Relaxed structures: Cd4SSe2Te

Biaxial strain was applied to Cd4SSe2Te in the (0001) plane. Positive strain is tensile. Indices refer to the conventional cell of the ordered crystal (P3m1). The atoms and the rest of the lattice relaxed, so that the only stress is the imposed one.

Cd4SSe2Te (P3m1), -1.5% biaxial strain in the (0001) plane, relaxed in r2SCAN (VASP):
{"group": "P3m1", "cell": {"a": 4.305, "c": 14.464}, "sites": [["Cd", "1b", "1/3", "2/3", 0.505], ["Cd", "1b", "1/3", "2/3", 0.9787], ["Cd", "1c", "2/3", "1/3", 0.2576], ["Cd", "1c", "2/3", "1/3", 0.752], ["S", "1b", "1/3", "2/3", 0.8033], ["Se", "1b", "1/3", "2/3", 0.3213], ["Se", "1c", "2/3", "1/3", 0.5681], ["Te", "1c", "2/3", "1/3", 0.0623]]}

Cd4SSe2Te (P3m1), -1.5% biaxial strain in the (0001) plane, relaxed in PBE (GPAW):
{"group": "P3m1", "cell": {"a": 4.332, "c": 14.572}, "sites": [["Cd", "1b", "1/3", "2/3", 0.5049], ["Cd", "1b", "1/3", "2/3", 0.9788], ["Cd", "1c", "2/3", "1/3", 0.2574], ["Cd", "1c", "2/3", "1/3", 0.7521], ["S", "1b", "1/3", "2/3", 0.804], ["Se", "1b", "1/3", "2/3", 0.321], ["Se", "1c", "2/3", "1/3", 0.5681], ["Te", "1c", "2/3", "1/3", 0.0621]]}

Cd4SSe2Te (P3m1), -0.75% biaxial strain in the (0001) plane, relaxed in r2SCAN (VASP):
{"group": "P3m1", "cell": {"a": 4.338, "c": 14.369}, "sites": [["Cd", "1b", "1/3", "2/3", 0.5058], ["Cd", "1b", "1/3", "2/3", 0.9793], ["Cd", "1c", "2/3", "1/3", 0.2585], ["Cd", "1c", "2/3", "1/3", 0.7527], ["S", "1b", "1/3", "2/3", 0.8025], ["Se", "1b", "1/3", "2/3", 0.3207], ["Se", "1c", "2/3", "1/3", 0.5673], ["Te", "1c", "2/3", "1/3", 0.0615]]}

Cd4SSe2Te (P3m1), -0.75% biaxial strain in the (0001) plane, relaxed in PBE (GPAW):
{"group": "P3m1", "cell": {"a": 4.365, "c": 14.478}, "sites": [["Cd", "1b", "1/3", "2/3", 0.5056], ["Cd", "1b", "1/3", "2/3", 0.9796], ["Cd", "1c", "2/3", "1/3", 0.258], ["Cd", "1c", "2/3", "1/3", 0.7527], ["S", "1b", "1/3", "2/3", 0.8033], ["Se", "1b", "1/3", "2/3", 0.3203], ["Se", "1c", "2/3", "1/3", 0.5674], ["Te", "1c", "2/3", "1/3", 0.0613]]}

Cd4SSe2Te (P3m1), +0.75% biaxial strain in the (0001) plane, relaxed in r2SCAN (VASP):
{"group": "P3m1", "cell": {"a": 4.404, "c": 14.179}, "sites": [["Cd", "1b", "1/3", "2/3", 0.5075], ["Cd", "1b", "1/3", "2/3", 0.9806], ["Cd", "1c", "2/3", "1/3", 0.2603], ["Cd", "1c", "2/3", "1/3", 0.7539], ["S", "1b", "1/3", "2/3", 0.8009], ["Se", "1b", "1/3", "2/3", 0.3193], ["Se", "1c", "2/3", "1/3", 0.5657], ["Te", "1c", "2/3", "1/3", 0.06]]}

Cd4SSe2Te (P3m1), +0.75% biaxial strain in the (0001) plane, relaxed in PBE (GPAW):
{"group": "P3m1", "cell": {"a": 4.431, "c": 14.295}, "sites": [["Cd", "1b", "1/3", "2/3", 0.507], ["Cd", "1b", "1/3", "2/3", 0.9811], ["Cd", "1c", "2/3", "1/3", 0.2594], ["Cd", "1c", "2/3", "1/3", 0.7539], ["S", "1b", "1/3", "2/3", 0.802], ["Se", "1b", "1/3", "2/3", 0.3191], ["Se", "1c", "2/3", "1/3", 0.566], ["Te", "1c", "2/3", "1/3", 0.0598]]}

Cd4SSe2Te (P3m1), +1.5% biaxial strain in the (0001) plane, relaxed in r2SCAN (VASP):
{"group": "P3m1", "cell": {"a": 4.436, "c": 14.085}, "sites": [["Cd", "1b", "1/3", "2/3", 0.5083], ["Cd", "1b", "1/3", "2/3", 0.9812], ["Cd", "1c", "2/3", "1/3", 0.2612], ["Cd", "1c", "2/3", "1/3", 0.7545], ["S", "1b", "1/3", "2/3", 0.8002], ["Se", "1b", "1/3", "2/3", 0.3187], ["Se", "1c", "2/3", "1/3", 0.565], ["Te", "1c", "2/3", "1/3", 0.0592]]}

Cd4SSe2Te (P3m1), +1.5% biaxial strain in the (0001) plane, relaxed in PBE (GPAW):
{"group": "P3m1", "cell": {"a": 4.464, "c": 14.208}, "sites": [["Cd", "1b", "1/3", "2/3", 0.5077], ["Cd", "1b", "1/3", "2/3", 0.9818], ["Cd", "1c", "2/3", "1/3", 0.2601], ["Cd", "1c", "2/3", "1/3", 0.7544], ["S", "1b", "1/3", "2/3", 0.8014], ["Se", "1b", "1/3", "2/3", 0.3185], ["Se", "1c", "2/3", "1/3", 0.5653], ["Te", "1c", "2/3", "1/3", 0.0591]]}

Cd4SSe2Te (P3m1), +1.5% biaxial strain in the (0001) plane, other dimensions held, relaxed in r2SCAN (VASP):
{"group": "P3m1", "cell": {"a": 4.436, "c": 14.275}, "sites": [["Cd", "1b", "1/3", "2/3", 0.5074], ["Cd", "1b", "1/3", "2/3", 0.9809], ["Cd", "1c", "2/3", "1/3", 0.2602], ["Cd", "1c", "2/3", "1/3", 0.7537], ["S", "1b", "1/3", "2/3", 0.8014], ["Se", "1b", "1/3", "2/3", 0.3193], ["Se", "1c", "2/3", "1/3", 0.5657], ["Te", "1c", "2/3", "1/3", 0.0598]]}

Cd4SSe2Te (P3m1), +1.5% biaxial strain in the (0001) plane, other dimensions held, relaxed in PBE (GPAW):
{"group": "P3m1", "cell": {"a": 4.464, "c": 14.386}, "sites": [["Cd", "1b", "1/3", "2/3", 0.507], ["Cd", "1b", "1/3", "2/3", 0.9813], ["Cd", "1c", "2/3", "1/3", 0.2594], ["Cd", "1c", "2/3", "1/3", 0.7537], ["S", "1b", "1/3", "2/3", 0.8024], ["Se", "1b", "1/3", "2/3", 0.319], ["Se", "1c", "2/3", "1/3", 0.5659], ["Te", "1c", "2/3", "1/3", 0.0595]]}
